Relaxed structures: KCrOsO6

Films of KCrOsO6 with (11-20) faces were cut to different thicknesses. Each has the bulk's composition, and bare surfaces. The in-plane lattice was held at the bulk's, and all atoms relaxed.

KCrOsO6 (P312), spin-polarized, not the ground state, relaxed in PBEsol (doubtful):
{"group": "P312", "cell": {"a": 5.091, "c": 5.824}, "sites": [["Cr", "1d", "1/3", "2/3", 0.5], ["K", "1a", 0, 0, 0], ["O", "6l", 0.0009, 0.3923, 0.6771], ["Os", "1f", "2/3", "1/3", 0.5]]}

The (11-20) surface of KCrOsO6 (P312), 5.1 Å film, spin-polarized, not the ground state, relaxed in r2SCAN:
18
Lattice="5.8598 0 0 0 8.8346 0 0 0 17.5437" pbc="T T F"
O 2.93 6.786 5.723
O 2.93 2.505 6.613
Os 2.93 7.414 7.268
O 1.758 0.053 7.505
O 4.102 0.053 7.505
Cr 2.93 1.455 7.784
K 0 4.114 8.068
O 1.753 6.479 8.444
O 4.107 6.479 8.444
O 1.753 2.062 9.1
O 4.107 2.062 9.1
K 0 8.532 9.476
Cr 2.93 5.873 9.759
O 1.758 4.47 10.039
O 4.102 4.47 10.039
Os 2.93 2.996 10.276
O 2.93 6.923 10.93
O 2.93 2.369 11.821

The (11-20) surface of KCrOsO6 (P312), 5.1 Å film, spin-polarized, not the ground state, relaxed in PBEsol:
18
Lattice="5.8255 0 0 0 8.8182 0 0 0 17.5437" pbc="T T F"
O 2.913 6.745 5.736
O 2.913 2.502 6.587
Os 2.913 7.396 7.279
O 1.744 0.057 7.489
O 4.082 0.057 7.489
Cr 2.913 1.456 7.766
K 0 4.113 8.096
O 1.74 6.474 8.465
O 4.086 6.474 8.465
O 1.74 2.065 9.079
O 4.086 2.065 9.079
K 0 8.522 9.447
Cr 2.913 5.865 9.777
O 1.744 4.466 10.054
O 4.082 4.466 10.055
Os 2.913 2.987 10.265
O 2.913 6.911 10.957
O 2.912 2.336 11.808

The (11-20) surface of KCrOsO6 (P312), 7.6 Å film, spin-polarized, not the ground state, relaxed in r2SCAN:
27
Lattice="5.8598 0 0 0 8.8346 0 0 0 20.0888" pbc="T T F"
O 2.993 6.495 6.044
O 2.988 2.3 6.181
O 1.796 0.022 7.435
O 4.136 0.023 7.471
Cr 2.965 1.461 7.5
Os 2.967 7.381 7.468
K 0 4.325 8.007
O 1.782 2.213 8.712
O 4.113 2.209 8.745
O 1.783 6.641 8.714
O 4.115 6.646 8.749
K 0 0.01 10.044
Os 2.93 2.949 10.044
O 1.773 4.441 10.035
Cr 2.93 5.906 10.044
O 4.087 4.441 10.054
O 1.747 2.209 11.344
O 1.745 6.646 11.34
O 4.077 2.213 11.377
O 4.077 6.641 11.375
K 0 4.325 12.082
O 1.723 0.023 12.618
Cr 2.895 1.461 12.589
Os 2.893 7.381 12.62
O 4.064 0.022 12.654
O 2.872 2.3 13.908
O 2.867 6.495 14.045

The (11-20) surface of KCrOsO6 (P312), 7.6 Å film, spin-polarized, not the ground state, relaxed in PBEsol:
27
Lattice="5.8255 0 0 0 8.8182 0 0 0 20.0888" pbc="T T F"
O 2.971 6.462 6.05
O 2.978 2.312 6.185
O 1.786 0.029 7.421
O 4.116 0.027 7.459
Cr 2.951 1.462 7.503
Os 2.949 7.367 7.471
K 5.824 4.297 8.015
O 1.769 2.208 8.708
O 4.096 2.201 8.746
O 1.775 6.637 8.737
O 4.087 6.635 8.768
Os 2.913 2.946 10.044
O 1.758 4.445 10.033
Cr 2.913 5.893 10.044
K 0 8.814 10.044
O 4.068 4.445 10.056
O 1.73 2.201 11.343
O 1.738 6.635 11.321
O 4.056 2.208 11.381
O 4.051 6.637 11.352
K 0.002 4.297 12.074
O 1.71 0.027 12.63
Cr 2.875 1.462 12.586
Os 2.876 7.367 12.618
O 4.039 0.029 12.668
O 2.848 2.312 13.904
O 2.854 6.462 14.039

The (11-20) surface of KCrOsO6 (P312), 10.2 Å film, spin-polarized, not the ground state, relaxed in r2SCAN:
36
Lattice="5.8598 0 0 0 8.8346 0 0 0 22.6339" pbc="T T F"
O 3.302 2.349 6.198
O 3.545 6.309 6.398
O 1.968 8.821 7.336
O 4.298 0.048 7.389
Cr 3.119 1.47 7.474
Os 3.158 7.4 7.62
K 0.128 4.313 7.978
O 1.837 2.3 8.527
O 1.753 6.58 8.618
O 4.16 2.047 8.883
O 4.043 7.133 9.213
O 3.808 4.494 9.356
K 0.172 0.07 9.686
Os 2.896 2.908 10.034
Cr 2.83 5.862 10.002
O 1.722 4.264 10.434
O 2.05 1.557 11.001
O 1.824 7.169 11.184
O 4.036 2.752 11.45
O 3.81 5.975 11.633
O 4.137 8.681 12.2
Cr 3.029 1.445 12.632
Os 2.964 7.325 12.6
K 5.687 4.488 12.948
O 2.051 0.076 13.278
O 1.816 2.716 13.421
O 1.7 6.465 13.751
O 4.107 2.163 14.016
O 4.023 6.718 14.107
K 5.732 8.73 14.656
Os 2.702 2.983 15.013
O 1.561 4.465 15.245
Cr 2.74 5.887 15.16
O 3.891 4.404 15.298
O 2.314 1.891 16.236
O 2.558 6.766 16.436

The (11-20) surface of KCrOsO6 (P312), 10.2 Å film, spin-polarized, not the ground state, relaxed in PBEsol:
36
Lattice="5.8255 0 0 0 8.8182 0 0 0 22.6339" pbc="T T F"
O 3.273 2.283 6.169
O 3.514 6.255 6.49
O 4.271 0.022 7.432
O 1.945 8.789 7.384
Cr 3.104 1.447 7.48
Os 3.127 7.368 7.701
K 0.136 4.283 7.983
O 1.841 2.311 8.52
O 1.683 6.568 8.707
O 4.17 2.077 8.852
O 3.792 4.532 9.345
O 4.001 7.173 9.322
K 0.172 0.101 9.7
Os 2.911 2.916 10.023
Cr 2.804 5.868 10.002
O 1.739 4.268 10.453
O 2.112 1.528 10.99
O 1.772 7.167 11.196
O 4.053 2.758 11.438
O 3.714 5.937 11.644
O 4.086 8.677 12.181
Cr 3.022 1.459 12.632
Os 2.915 7.325 12.611
K 5.654 4.51 12.934
O 2.033 0.123 13.289
O 1.825 2.764 13.311
O 1.656 6.486 13.782
O 4.142 2.159 13.927
O 3.984 6.72 14.113
K 5.689 8.692 14.651
Os 2.699 2.959 14.933
O 1.554 4.431 15.202
O 3.881 4.38 15.25
Cr 2.721 5.856 15.154
O 2.311 1.846 16.144
O 2.553 6.692 16.465
